Relaxed structures: BaZn

Films of BaZn with (110) faces were cut to different thicknesses. Each has the bulk's composition, and bare surfaces. The in-plane lattice was held at the bulk's, and all atoms relaxed.

BaZn (Pm-3m), relaxed in r2SCAN (VASP):
{"group": "Pm-3m", "cell": {"a": 4.076}, "sites": [["Ba", "1a", 0, 0, 0], ["Zn", "1b", 0.5, 0.5, 0.5]]}

The (110) surface of BaZn (Pm-3m), 5.6 Å film, relaxed in r2SCAN (VASP):
4
Lattice="4.0758 0 0 0 5.764 0 0 0 15.8202" pbc="T T F"
Ba 0 2.882 6.386
Zn 2.038 0 6.898
Zn 2.038 2.882 8.922
Ba 0 0 9.434

The (110) surface of BaZn (Pm-3m), 5.6 Å film, relaxed in PBEsol (VASP):
4
Lattice="3.9888 0 0 0 5.6411 0 0 0 15.8202" pbc="T T F"
Ba 0 2.821 6.388
Zn 1.994 0 6.92
Zn 1.994 2.821 8.9
Ba 0 0 9.432

The (110) surface of BaZn (Pm-3m), 11.3 Å film, relaxed in r2SCAN (VASP):
8
Lattice="4.0758 0 0 0 5.764 0 0 0 21.4607" pbc="T T F"
Ba 0 2.882 6.345
Zn 2.038 0 6.729
Zn 2.038 2.882 9.047
Ba 0 0 9.377
Ba 0 2.882 12.084
Zn 2.038 0 12.413
Zn 2.038 2.882 14.732
Ba 0 0 15.115

The (110) surface of BaZn (Pm-3m), 11.3 Å film, relaxed in PBEsol (VASP):
8
Lattice="3.9888 0 0 0 5.6411 0 0 0 21.4607" pbc="T T F"
Ba 0 2.821 6.4
Zn 1.994 0 6.849
Zn 1.994 2.821 9.06
Ba 0 0 9.441
Ba 0 2.821 12.02
Zn 1.994 0 12.401
Zn 1.994 2.821 14.612
Ba 0 0 15.061

The (110) surface of BaZn (Pm-3m), 16.9 Å film, relaxed in r2SCAN (VASP):
12
Lattice="4.0758 0 0 0 5.764 0 0 0 27.1012" pbc="T T F"
Ba 0 2.882 6.29
Zn 2.038 0 6.65
Zn 2.038 2.882 9.023
Ba 0 0 9.293
Ba 0 2.882 12.078
Zn 2.038 0 12.241
Zn 2.038 2.882 14.86
Ba 0 0 15.023
Ba 0 2.882 17.808
Zn 2.038 0 18.078
Zn 2.038 2.882 20.452
Ba 0 0 20.811

The (110) surface of BaZn (Pm-3m), 16.9 Å film, relaxed in PBEsol (VASP):
12
Lattice="3.9888 0 0 0 5.6411 0 0 0 27.1012" pbc="T T F"
Ba 0 2.821 6.423
Zn 1.994 0 6.788
Zn 1.994 2.821 9.128
Ba 0 0 9.388
Ba 0 2.821 12.097
Zn 1.994 0 12.257
Zn 1.994 2.821 14.845
Ba 0 0 15.004
Ba 0 2.821 17.714
Zn 1.994 0 17.973
Zn 1.994 2.821 20.313
Ba 0 0 20.679

The (110) surface of BaZn (Pm-3m), 22.6 Å film, relaxed in r2SCAN (VASP):
16
Lattice="4.0758 0 0 0 5.764 0 0 0 32.7417" pbc="T T F"
Ba 0 2.882 6.189
Zn 2.038 0 6.533
Zn 2.038 2.882 8.935
Ba 0 0 9.188
Ba 0 2.882 12
Zn 2.038 0 12.099
Ba 0 0 14.924
Zn 2.038 2.882 14.862
Ba 0 2.882 17.818
Zn 2.038 0 17.88
Zn 2.038 2.882 20.643
Ba 0 0 20.741
Ba 0 2.882 23.553
Zn 2.038 0 23.807
Zn 2.038 2.882 26.208
Ba 0 0 26.552

The (110) surface of BaZn (Pm-3m), 22.6 Å film, relaxed in PBEsol (VASP):
16
Lattice="3.9888 0 0 0 5.6411 0 0 0 32.7417" pbc="T T F"
Ba 0 2.821 6.415
Zn 1.994 0 6.773
Zn 1.994 2.821 9.129
Ba 0 0 9.374
Ba 0 2.821 12.104
Zn 1.994 0 12.197
Zn 1.994 2.821 14.915
Ba 0 0 14.962
Zn 1.994 0 17.827
Ba 0 2.821 17.779
Zn 1.994 2.821 20.544
Ba 0 0 20.637
Ba 0 2.821 23.368
Zn 1.994 0 23.612
Zn 1.994 2.821 25.969
Ba 0 0 26.327
